Relaxed structures: MgLaY

The outermost plane of Mg on both faces of a (100) film of MgLaY was replaced by Zn, Cd or In. The film has 12 atoms in its cell. They relaxed, at the in-plane lattice that an earlier step gave it.

A (100) film of MgLaY, about 8 Å thick, relaxed in PBEsol:
12
Lattice="12.8315 0 0 0 3.7424 0 0 0 18.614" pbc="T T F"
Mg 10.159 1.871 6.496
Y 2.837 1.871 6.621
La 6.417 1.871 6.715
La 0.079 0 8.024
Mg 4.504 0 8.63
Y 8.656 0 8.64
Y 2.24 1.871 9.974
Mg 10.919 1.871 9.984
La 6.494 1.871 10.59
La 0.002 0 11.899
Y 9.253 0 11.993
Mg 3.743 0 12.118

A (100) film of MgLaY, about 8 Å thick, relaxed in r2SCAN:
12
Lattice="12.8315 0 0 0 3.7424 0 0 0 18.614" pbc="T T F"
Mg 10.349 1.871 6.354
Y 2.574 1.871 6.5
La 6.48 1.871 6.485
La 0.003 0 8.273
Mg 4.425 0 8.316
Y 8.82 0 8.552
Y 2.404 1.871 10.062
La 6.419 1.871 10.341
Mg 10.841 1.871 10.298
La 0.064 0 12.129
Y 8.99 0 12.114
Mg 3.933 0 12.26

A (100) film of MgLaY, about 8 Å thick, with Zn for the outermost Mg, relaxed in PBEsol:
12
Lattice="12.8315 0 0 0 3.7424 0 0 0 18.6234" pbc="T T F"
Y 2.998 1.871 6.536
La 6.568 1.871 6.801
Zn 9.972 1.871 7.13
La 12.775 0 7.702
Mg 4.606 0 8.669
Y 8.564 0 8.857
Y 2.149 1.871 9.766
Mg 11.021 1.871 9.954
La 6.359 1.871 10.921
Zn 3.556 0 11.494
La 0.152 0 11.822
Y 9.414 0 12.087

A (100) film of MgLaY, about 8 Å thick, with Zn for the outermost Mg, relaxed in r2SCAN:
12
Lattice="12.8315 0 0 0 3.7424 0 0 0 18.6234" pbc="T T F"
Y 3.096 1.871 6.433
La 6.583 1.871 6.626
Zn 9.882 1.871 7.144
La 12.669 0 7.378
Mg 4.73 0 8.725
Y 8.523 0 8.922
Y 2.107 1.871 9.701
Mg 11.146 1.871 9.898
La 6.253 1.871 11.245
Zn 3.467 0 11.479
La 0.167 0 11.998
Y 9.512 0 12.19

A (100) film of MgLaY, about 8 Å thick, with Cd for the outermost Mg, relaxed in PBEsol:
12
Lattice="12.8315 0 0 0 3.7424 0 0 0 18.6234" pbc="T T F"
Y 2.966 1.871 6.588
La 6.476 1.871 6.775
Cd 10.044 1.871 6.827
La 0.029 0 7.802
Mg 4.573 0 8.684
Y 8.563 0 8.781
Y 2.148 1.871 9.842
Mg 10.989 1.871 9.939
La 6.444 1.871 10.821
La 0.06 0 11.848
Cd 3.628 0 11.797
Y 9.381 0 12.035

A (100) film of MgLaY, about 8 Å thick, with Cd for the outermost Mg, relaxed in r2SCAN:
12
Lattice="12.8315 0 0 0 3.7424 0 0 0 18.6234" pbc="T T F"
Y 2.995 1.871 6.506
La 6.454 1.871 6.64
Cd 9.988 1.871 6.738
La 0.003 0 7.787
Mg 4.605 0 8.63
Y 8.605 0 8.764
Y 2.189 1.871 9.859
Mg 11.021 1.871 9.994
La 6.419 1.871 10.836
Cd 3.573 0 11.885
La 0.038 0 11.983
Y 9.411 0 12.117

A (100) film of MgLaY, about 8 Å thick, with In for the outermost Mg, relaxed in PBEsol:
12
Lattice="12.8315 0 0 0 3.7424 0 0 0 18.6234" pbc="T T F"
Y 3.119 1.871 6.527
La 6.51 1.871 6.743
In 9.975 1.871 6.876
La 12.762 0 7.431
Mg 4.672 0 8.789
Y 8.444 0 8.93
Y 2.029 1.871 9.693
Mg 11.087 1.871 9.834
La 6.346 1.871 11.192
In 3.559 0 11.747
La 0.094 0 11.88
Y 9.535 0 12.096

A (100) film of MgLaY, about 8 Å thick, with In for the outermost Mg, relaxed in r2SCAN:
12
Lattice="12.8315 0 0 0 3.7424 0 0 0 18.6234" pbc="T T F"
Y 3.18 1.871 6.429
La 6.485 1.871 6.615
In 9.911 1.871 6.864
La 12.704 0 7.175
Mg 4.761 0 8.827
Y 8.442 0 8.976
Y 2.027 1.871 9.647
Mg 11.176 1.871 9.796
La 6.288 1.871 11.448
In 3.496 0 11.759
La 0.069 0 12.009
Y 9.595 0 12.194
